Relaxed structures: CdZnO2

In CdZnO2, every Cd atom was replaced by Mg or Hg. Each began in the structure of CdZnO2, and the atoms and the lattice relaxed within its symmetry.

CdZnO2 (I-42d), relaxed in r2SCAN (our DFT code):
{"group": "I-42d", "cell": {"a": 4.87, "c": 9.327}, "sites": [["Cd", "4a", 0, 0, 0], ["O", "8d", 0.2102, 0.75, 0.625], ["Zn", "4b", 0, 0, 0.5]]}

CdZnO2 (I-42d), relaxed in PBEsol (our DFT code):
{"group": "I-42d", "cell": {"a": 4.85, "c": 9.338}, "sites": [["Cd", "4a", 0, 0, 0], ["O", "8d", 0.2109, 0.75, 0.625], ["Zn", "4b", 0, 0, 0.5]]}

CdZnO2 (I-42d), relaxed in r2SCAN+D3(BJ)-ATM (our DFT code):
{"group": "I-42d", "cell": {"a": 4.863, "c": 9.287}, "sites": [["Cd", "4a", 0, 0, 0], ["O", "8d", 0.2102, 0.75, 0.625], ["Zn", "4b", 0, 0, 0.5]]}

CdZnO2 (I-42d), relaxed in LDA (SIESTA):
{"group": "I-42d", "cell": {"a": 4.821, "c": 9.189}, "sites": [["Cd", "4a", 0, 0, 0], ["O", "8d", 0.2102, 0.75, 0.625], ["Zn", "4b", 0, 0, 0.5]]}

MgZnO2 (I-42d), relaxed in r2SCAN+D3(BJ)-ATM (our DFT code):
{"group": "I-42d", "cell": {"a": 4.529, "c": 9.14}, "sites": [["Mg", "4a", 0, 0, 0], ["O", "8d", 0.247, 0.75, 0.125], ["Zn", "4b", 0, 0, 0.5]]}

MgZnO2 (I-42d), relaxed in LDA (SIESTA):
{"group": "I-42d", "cell": {"a": 4.5, "c": 9.119}, "sites": [["Mg", "4a", 0, 0, 0], ["O", "8d", 0.2499, 0.75, 0.625], ["Zn", "4b", 0, 0, 0.5]]}

HgZnO2 (I-42d), relaxed in r2SCAN (our DFT code):
{"group": "I-42d", "cell": {"a": 4.997, "c": 9.201}, "sites": [["Hg", "4a", 0, 0, 0], ["O", "8d", 0.1968, 0.75, 0.625], ["Zn", "4b", 0, 0, 0.5]]}

HgZnO2 (I-42d), relaxed in PBEsol (our DFT code):
{"group": "I-42d", "cell": {"a": 4.97, "c": 9.234}, "sites": [["Hg", "4a", 0, 0, 0], ["O", "8d", 0.1977, 0.75, 0.625], ["Zn", "4b", 0, 0, 0.5]]}

HgZnO2 (I-42d), relaxed in LDA (SIESTA) (doubtful: it relaxed to a cell whose proportions differ from the given one's by over 8%):
{"group": "I-42d", "cell": {"a": 5.057, "c": 8.516}, "sites": [["Hg", "4a", 0, 0, 0], ["O", "8d", 0.1997, 0.75, 0.625], ["Zn", "4b", 0, 0, 0.5]]}

HgZnO2 (I-42d), held on the lattice of CdZnO2, relaxed in r2SCAN (our DFT code):
{"group": "I-42d", "cell": {"a": 4.87, "c": 9.326}, "sites": [["Hg", "4a", 0, 0, 0], ["O", "8d", 0.1958, 0.75, 0.625], ["Zn", "4b", 0, 0, 0.5]]}

HgZnO2 (I-42d), held on the lattice of CdZnO2, relaxed in PBEsol (our DFT code):
{"group": "I-42d", "cell": {"a": 4.85, "c": 9.338}, "sites": [["Hg", "4a", 0, 0, 0], ["O", "8d", 0.1967, 0.75, 0.625], ["Zn", "4b", 0, 0, 0.5]]}

HgZnO2 (I-42d), held on the lattice of CdZnO2, relaxed in LDA (SIESTA):
{"group": "I-42d", "cell": {"a": 4.821, "c": 9.189}, "sites": [["Hg", "4a", 0, 0, 0], ["O", "8d", 0.1971, 0.75, 0.625], ["Zn", "4b", 0, 0, 0.5]]}
